Relaxed structures: CsVBr3

Biaxial strain was applied to CsVBr3 in the (10-10) plane. Positive strain is tensile. The atoms and the rest of the lattice relaxed, so that the only stress is the imposed one.

CsVBr3 (P63/mmc), +1.5% biaxial strain in the (10-10) plane, spin-polarized, not the ground state, relaxed in PBEsol:
{"group": "Cmcm", "cell": {"a": 7.566, "b": 12.807, "c": 6.481}, "sites": [["Br", "4c", 0, 0.1592, 0.75], ["Br", "8g", 0.2343, 0.0793, 0.25], ["Cs", "4c", 0, 0.3339, 0.25], ["V", "4a", 0, 0, 0]]}

CsVBr3 (P63/mmc), +1.5% biaxial strain in the (10-10) plane, spin-polarized, not the ground state, relaxed in r2SCAN:
{"group": "Cmcm", "cell": {"a": 7.743, "b": 13.11, "c": 6.581}, "sites": [["Br", "4c", 0, 0.159, 0.75], ["Br", "8g", 0.2341, 0.0793, 0.25], ["Cs", "4c", 0, 0.3341, 0.25], ["V", "4a", 0, 0, 0]]}

CsVBr3 (P63/mmc), +3% biaxial strain in the (10-10) plane, spin-polarized, not the ground state, relaxed in PBEsol:
{"group": "Cmcm", "cell": {"a": 7.678, "b": 12.709, "c": 6.577}, "sites": [["Br", "4c", 0, 0.1595, 0.75], ["Br", "8g", 0.2301, 0.0791, 0.25], ["Cs", "4c", 0, 0.3343, 0.25], ["V", "4a", 0, 0, 0]]}

CsVBr3 (P63/mmc), +3% biaxial strain in the (10-10) plane, spin-polarized, not the ground state, relaxed in r2SCAN:
{"group": "Cmcm", "cell": {"a": 7.857, "b": 13.012, "c": 6.678}, "sites": [["Br", "4c", 0, 0.1593, 0.75], ["Br", "8g", 0.2301, 0.0793, 0.25], ["Cs", "4c", 0, 0.3348, 0.25], ["V", "4a", 0, 0, 0]]}

CsVBr3 (P63/mmc), +4.5% biaxial strain in the (10-10) plane, spin-polarized, not the ground state, relaxed in PBEsol:
{"group": "Cmcm", "cell": {"a": 7.79, "b": 12.616, "c": 6.673}, "sites": [["Br", "4c", 0, 0.1598, 0.75], ["Br", "8g", 0.226, 0.0789, 0.25], ["Cs", "4c", 0, 0.3347, 0.25], ["V", "4a", 0, 0, 0]]}

CsVBr3 (P63/mmc), +4.5% biaxial strain in the (10-10) plane, spin-polarized, not the ground state, relaxed in r2SCAN:
{"group": "Cmcm", "cell": {"a": 7.972, "b": 12.919, "c": 6.775}, "sites": [["Br", "4c", 0, 0.1596, 0.75], ["Br", "8g", 0.2262, 0.0792, 0.25], ["Cs", "4c", 0, 0.3353, 0.25], ["V", "4a", 0, 0, 0]]}

CsVBr3 (P63/mmc), +4.5% biaxial strain in the (10-10) plane, other dimensions held, spin-polarized, not the ground state, relaxed in PBEsol:
{"group": "Cmcm", "cell": {"a": 7.79, "b": 12.911, "c": 6.673}, "sites": [["Br", "4c", 0, 0.1566, 0.75], ["Br", "8g", 0.2259, 0.0776, 0.25], ["Cs", "4c", 0, 0.3335, 0.25], ["V", "4a", 0, 0, 0]]}

CsVBr3 (P63/mmc), +4.5% biaxial strain in the (10-10) plane, other dimensions held, spin-polarized, not the ground state, relaxed in r2SCAN:
{"group": "Cmcm", "cell": {"a": 7.972, "b": 13.213, "c": 6.775}, "sites": [["Br", "4c", 0, 0.1566, 0.75], ["Br", "8g", 0.2261, 0.0779, 0.25], ["Cs", "4c", 0, 0.3339, 0.25], ["V", "4a", 0, 0, 0]]}
